Relaxed structures: BaSrTi2O6

One point defect at a time was put into BaSrTi2O6: O vacancy (site 2 of 3); Ti vacancy. The perfect cell has 30 atoms. Its lattice was held, and the atoms relaxed.

BaSrTi2O6 (Imm2), relaxed in PBE (VASP):
{"group": "Imm2", "cell": {"a": 5.678, "b": 7.918, "c": 5.712}, "sites": [["Ba", "2b", 0, 0.5, 0.0045], ["O", "2a", 0, 0, 0.4815], ["O", "2b", 0, 0.5, 0.4874], ["O", "8e", 0.2465, 0.2505, 0.7343], ["Sr", "2a", 0, 0, 0.0145], ["Ti", "4d", 0, 0.2501, 0.5173]]}

A neutral O vacancy (site 2 of 3) in BaSrTi2O6 (Imm2), 30-atom cell, spin-polarized, relaxed in PBE (VASP):
{"group": "Imm2", "cell": {"a": 7.918, "b": 17.035, "c": 5.712}, "sites": [["Ba", "2b", 0, 0.5, 0.5], ["Ba", "4d", 0, 0.1696, 0.4992], ["O", "2b", 0, 0.5, 0.9874], ["O", "4d", 0, 0.1689, 0.9936], ["O", "4d", 0, 0.3373, 0.4906], ["O", "8e", 0.2391, 0.0806, 0.7378], ["O", "8e", 0.2393, 0.0818, 0.2454], ["O", "8e", 0.2496, 0.2511, 0.744], ["Sr", "2a", 0, 0, 0.0012], ["Sr", "4d", 0, 0.3284, 0.0033], ["Ti", "4c", 0.2387, 0.5, 0.0027], ["Ti", "8e", 0.2476, 0.1664, 0.0054]]}

A neutral Ti vacancy in BaSrTi2O6 (Imm2), 30-atom cell, spin-polarized, relaxed in PBE (VASP):
29
Lattice="0 0 5.7124 7.9181 0 0 -3.9591 8.5175 -2.8562" pbc="T T T"
O -1.986 7.088 -1.438
O 1.987 4.089 -1.341
O 1.987 7.267 -1.341
O -0.022 2.782 -0.024
Ti 1.981 2.782 -0.029
O 3.977 2.768 -0.031
Ti 5.943 2.832 -0.027
Sr 0.167 5.678 -0.025
Ba 3.85 5.678 -0.026
O 2 4.079 1.297
O 2 7.278 1.297
O 1.974 1.325 1.406
O 5.934 1.508 1.391
O 5.919 4.264 1.387
O -1.999 7.093 1.387
Ti 1.984 0.007 2.83
O 0.018 0.071 2.825
O 3.938 0.057 2.832
Ti 5.94 0.057 2.827
Ba 0.061 2.945 2.829
Sr 3.878 3.012 2.831
Ti -1.975 5.678 2.827
O -0.12 5.678 2.806
O 4.066 5.678 2.835
Sr 3.878 8.345 2.831
Ba 0.061 8.412 2.829
O 1.975 1.331 4.247
O 5.933 1.514 4.262
O 5.932 4.269 4.274
